Relaxed structures: InAlS3

In InAlS3, a fraction x of the S atoms was replaced by Te. Every composition used one cell of 10 atoms with 6 of these sites, and the atoms and the lattice relaxed.

InAlS3 (C2/m), relaxed in r2SCAN+rVV10 (our DFT code):
{"group": "C2/m", "cell": {"a": 12.74, "b": 3.687, "c": 9.888, "beta": 93.99}, "sites": [["Al", "4i", 0.0828, 0.5, 0.8013], ["In", "4i", 0.1523, 0, 0.3851], ["S", "4i", 0.0971, 0.5, 0.2258], ["S", "4i", 0.1421, 0, 0.9007], ["S", "4i", 0.1466, 0.5, 0.5805]]}

InAlTeS2 (Cm), unstable to distortion according to a learned potential, relaxed in r2SCAN+D3(BJ) (our DFT code):
{"group": "Cm", "cell": {"a": 13.157, "b": 3.852, "c": 10.442, "beta": 95.28}, "sites": [["Al", "2a", 0.0708, 0.5, 0.821], ["Al", "2a", 0.4264, 0, 0.218], ["In", "2a", 0.1645, 0, 0.3696], ["In", "2a", 0.3559, 0.5, 0.6086], ["S", "2a", 0.1007, 0.5, 0.2264], ["S", "2a", 0.1277, 0, 0.9066], ["S", "2a", 0.3611, 0, 0.4213], ["S", "2a", 0.4003, 0, 0.762], ["Te", "2a", 0.1417, 0.5, 0.5802], ["Te", "2a", 0.3509, 0.5, 0.0863]]}

InAlTeS2 (Cm), unstable to distortion according to a learned potential, relaxed in rVV10 (our DFT code):
{"group": "Cm", "cell": {"a": 13.292, "b": 3.921, "c": 10.426, "beta": 95.58}, "sites": [["Al", "2a", 0.0719, 0.5, 0.8268], ["Al", "2a", 0.4256, 0, 0.2142], ["In", "2a", 0.1642, 0, 0.3653], ["In", "2a", 0.3558, 0.5, 0.6131], ["S", "2a", 0.0997, 0.5, 0.2178], ["S", "2a", 0.1314, 0, 0.9115], ["S", "2a", 0.3624, 0, 0.4199], ["S", "2a", 0.4006, 0, 0.7714], ["Te", "2a", 0.1398, 0.5, 0.5799], ["Te", "2a", 0.3487, 0.5, 0.0801]]}

InAlTeS2 (Cm), unstable to distortion according to a learned potential, relaxed in r2SCAN+rVV10 (our DFT code):
{"group": "Cm", "cell": {"a": 13.155, "b": 3.856, "c": 10.441, "beta": 95.32}, "sites": [["Al", "2a", 0.0707, 0.5, 0.8215], ["Al", "2a", 0.4266, 0, 0.2178], ["In", "2a", 0.1645, 0, 0.3694], ["In", "2a", 0.3559, 0.5, 0.6087], ["S", "2a", 0.1011, 0.5, 0.2258], ["S", "2a", 0.1281, 0, 0.9069], ["S", "2a", 0.3612, 0, 0.4215], ["S", "2a", 0.3998, 0, 0.7626], ["Te", "2a", 0.1414, 0.5, 0.58], ["Te", "2a", 0.3507, 0.5, 0.0858]]}

InAlTeS2 (Cm), unstable to distortion according to a learned potential, relaxed in HSE06+D3(BJ) (our DFT code):
{"group": "Cm", "cell": {"a": 12.917, "b": 3.821, "c": 10.14, "beta": 95.02}, "sites": [["Al", "2a", 0.0699, 0.5, 0.826], ["Al", "2a", 0.4277, 0, 0.2142], ["In", "2a", 0.1664, 0, 0.3644], ["In", "2a", 0.3538, 0.5, 0.6139], ["S", "2a", 0.1039, 0.5, 0.2184], ["S", "2a", 0.1311, 0, 0.9107], ["S", "2a", 0.3633, 0, 0.4234], ["S", "2a", 0.3965, 0, 0.7706], ["Te", "2a", 0.1376, 0.5, 0.578], ["Te", "2a", 0.35, 0.5, 0.0804]]}

In2Al2Te3S3 (Cm), relaxed in rVV10 (our DFT code):
{"group": "Cm", "cell": {"a": 13.865, "b": 3.975, "c": 10.534, "beta": 99.21}, "sites": [["Al", "2a", 0.1043, 0.5, 0.7889], ["Al", "2a", 0.3964, 0, 0.1786], ["In", "2a", 0.1488, 0, 0.3919], ["In", "2a", 0.3408, 0.5, 0.6377], ["S", "2a", 0.1471, 0.5, 0.5798], ["S", "2a", 0.1621, 0, 0.8787], ["S", "2a", 0.334, 0.5, 0.0967], ["Te", "2a", 0.0908, 0.5, 0.1973], ["Te", "2a", 0.3607, 0, 0.4294], ["Te", "2a", 0.4151, 0, 0.8208]]}

In2Al2Te3S3 (Cm), relaxed in BEEF-vdW (VASP):
{"group": "Cm", "cell": {"a": 14.068, "b": 3.958, "c": 11.056, "beta": 97.31}, "sites": [["Al", "2a", 0.0987, 0.5, 0.7759], ["Al", "2a", 0.4028, 0, 0.1933], ["In", "2a", 0.1503, 0, 0.4004], ["In", "2a", 0.3383, 0.5, 0.6297], ["S", "2a", 0.1487, 0.5, 0.5792], ["S", "2a", 0.1521, 0, 0.8616], ["S", "2a", 0.3476, 0.5, 0.1113], ["Te", "2a", 0.0943, 0.5, 0.2177], ["Te", "2a", 0.3572, 0, 0.4292], ["Te", "2a", 0.4099, 0, 0.8018]]}

In2Al2Te3S3 (Cm), relaxed in r2SCAN+rVV10 (our DFT code):
{"group": "Cm", "cell": {"a": 13.754, "b": 3.919, "c": 10.492, "beta": 99.23}, "sites": [["Al", "2a", 0.1039, 0.5, 0.7864], ["Al", "2a", 0.397, 0, 0.1823], ["In", "2a", 0.148, 0, 0.3954], ["In", "2a", 0.3409, 0.5, 0.6345], ["S", "2a", 0.1489, 0.5, 0.579], ["S", "2a", 0.1608, 0, 0.875], ["S", "2a", 0.3374, 0.5, 0.0993], ["Te", "2a", 0.0907, 0.5, 0.205], ["Te", "2a", 0.3577, 0, 0.4288], ["Te", "2a", 0.4147, 0, 0.8142]]}

In2Al2Te3S3 (Cm), relaxed in HSE06+D3(BJ) (our DFT code):
{"group": "Cm", "cell": {"a": 13.472, "b": 3.888, "c": 10.153, "beta": 99.35}, "sites": [["Al", "2a", 0.1025, 0.5, 0.7904], ["Al", "2a", 0.3983, 0, 0.1776], ["In", "2a", 0.1497, 0, 0.3896], ["In", "2a", 0.3394, 0.5, 0.6391], ["S", "2a", 0.146, 0.5, 0.5765], ["S", "2a", 0.1618, 0, 0.8803], ["S", "2a", 0.3341, 0.5, 0.0973], ["Te", "2a", 0.0933, 0.5, 0.1943], ["Te", "2a", 0.3621, 0, 0.4313], ["Te", "2a", 0.4128, 0, 0.8237]]}

In2Al2Te5S (Cm), unstable to distortion according to a learned potential, relaxed in r2SCAN+D3(BJ) (our DFT code):
{"group": "Cm", "cell": {"a": 14.122, "b": 4.066, "c": 11.095, "beta": 98.48}, "sites": [["Al", "2a", 0.0905, 0.5, 0.8055], ["Al", "2a", 0.4132, 0, 0.2035], ["In", "2a", 0.1588, 0, 0.3817], ["In", "2a", 0.3468, 0.5, 0.627], ["S", "2a", 0.1437, 0, 0.8812], ["Te", "2a", 0.0998, 0.5, 0.2081], ["Te", "2a", 0.1412, 0.5, 0.5769], ["Te", "2a", 0.3393, 0.5, 0.0855], ["Te", "2a", 0.364, 0, 0.4306], ["Te", "2a", 0.4027, 0, 0.8]]}

In2Al2Te5S (Cm), unstable to distortion according to a learned potential, relaxed in rVV10 (our DFT code):
{"group": "Cm", "cell": {"a": 14.215, "b": 4.139, "c": 11.102, "beta": 98.75}, "sites": [["Al", "2a", 0.0906, 0.5, 0.8096], ["Al", "2a", 0.413, 0, 0.2001], ["In", "2a", 0.1606, 0, 0.3763], ["In", "2a", 0.3451, 0.5, 0.6328], ["S", "2a", 0.1471, 0, 0.8858], ["Te", "2a", 0.1004, 0.5, 0.1978], ["Te", "2a", 0.1369, 0.5, 0.575], ["Te", "2a", 0.336, 0.5, 0.0804], ["Te", "2a", 0.3682, 0, 0.432], ["Te", "2a", 0.402, 0, 0.8103]]}

In2Al2Te5S (Cm), unstable to distortion according to a learned potential, relaxed in HSE06+D3(BJ) (our DFT code):
{"group": "Cm", "cell": {"a": 13.81, "b": 4.033, "c": 10.713, "beta": 99.06}, "sites": [["Al", "2a", 0.0905, 0.5, 0.8099], ["Al", "2a", 0.4136, 0, 0.2008], ["In", "2a", 0.16, 0, 0.375], ["In", "2a", 0.3455, 0.5, 0.633], ["S", "2a", 0.1473, 0, 0.8863], ["Te", "2a", 0.1013, 0.5, 0.1961], ["Te", "2a", 0.1372, 0.5, 0.5733], ["Te", "2a", 0.3356, 0.5, 0.0808], ["Te", "2a", 0.3677, 0, 0.4339], ["Te", "2a", 0.4012, 0, 0.811]]}

InAlTe3 (C2/m), unstable to distortion according to a learned potential, relaxed in rVV10 (our DFT code):
{"group": "C2/m", "cell": {"a": 14.32, "b": 4.27, "c": 11.257, "beta": 95.76}, "sites": [["Al", "4i", 0.0775, 0.5, 0.7983], ["In", "4i", 0.1615, 0, 0.3756], ["Te", "4i", 0.11, 0.5, 0.2049], ["Te", "4i", 0.1334, 0.5, 0.5718], ["Te", "4i", 0.1457, 0, 0.9137]]}
